Orthorhombic CrIr3 from first principles

The starting structure is a calculated one from the Alexandria database (agm002334435).

r2SCAN: meta-GGA DFT (our DFT code), gave the structure
HSE06: hybrid DFT (our DFT code), at the r2SCAN geometry
PBEsol: plane-wave DFT (our DFT code), relaxed for itself
PET-OMat-S: machine-learned potential, relaxed for itself

Computing times, on virtual CPUs of a shared AMD EPYC server
Method | k-points | One run
r2SCAN (our DFT code) | 9×7×8 | 68 s on 1 CPU
r2SCAN (VASP) | 9×7×8 | not given
PBEsol (our DFT code) | 9×7×8 | 57 s on 1 CPU
OFR2 (VASP) | 9×7×8 | not given
r2SCAN (our DFT code, second run) | 9×7×8 | 66 s on 1 CPU
TM (VASP) | 9×7×8 | not given
HSE06 (our DFT code) | 9×7×8 | 80 s on 8 CPUs
PET-OMat-S | n/a | under 1 s on 1 CPU
PBEsol+DMFT (w2dynamics) | 8×8×6 | not given
One run is the wall time to compute the 8-atom cell from scratch, at fixed geometry with those k-points, plus any analysis of its bands, orbitals and charges, which differs between methods. DMFT's k-points and times are for primitive cells, which can have fewer atoms, and one run covers its bands and all the iterations of its loop.

The properties listed below are for a state with no moment on Cr. HSE06 tends to make a metal's bands too wide and its moments too large, so a GGA is often nearer to measurement. The density of states is a broadened average over interpolated bands, and can be 20% or more from the value at the Fermi level itself.

The crystal is orthorhombic (Pmmn). Its primitive cell in POSCAR format:
CrIr3
1.0
4.2657 0 0
0 5.3988 0
0 0 4.6867
Cr Ir
2 6
Direct
0.5 0.5 0.1678
0 0 0.8322
0.5 0 0.1594
0 0.5 0.8406
0.5 0.251 0.6711
0 0.249 0.3289
0.5 0.749 0.6711
0 0.751 0.3289

Formation energy (eV/atom): r2SCAN gives −0.134, PBEsol gives −0.207, PET-OMat-S gives −0.213
Volume per atom (Å³): r2SCAN gives 13.49, PBEsol gives 13.34, PET-OMat-S gives 13.77
Bulk modulus (GPa): PBEsol gives 367, PET-OMat-S gives 309
Density of states at E_F (states/eV per atom): r2SCAN gives 0.87, HSE06 gives 0.69, PBEsol gives 0.89
Shear modulus (GPa): PBEsol gives 202, PET-OMat-S gives 164
Debye temperature from elasticity (K): PBEsol gives 449, PET-OMat-S gives 407
Highest phonon at Γ (cm⁻¹): PBEsol gives 268, PET-OMat-S gives 268

It has no band gap in r2SCAN, and the states at the Fermi level are mainly Ir d and Cr d. It has none in HSE06 either. Dynamical mean-field theory (PBEsol+DMFT in w2dynamics; U = 4.5 eV and J = 0.7 eV on Cr d) describes the paramagnet at 600 K. Such results depend on U and J. The paramagnet is a Fermi liquid. It has a mass enhancement of 1.2 and no large unscreened d moment.

A sample of this composition has been made, with a cell that fits Fm-3m (Raub et al., 1955).

At 0 K, PBEsol finds no imaginary vibration at the zone centre.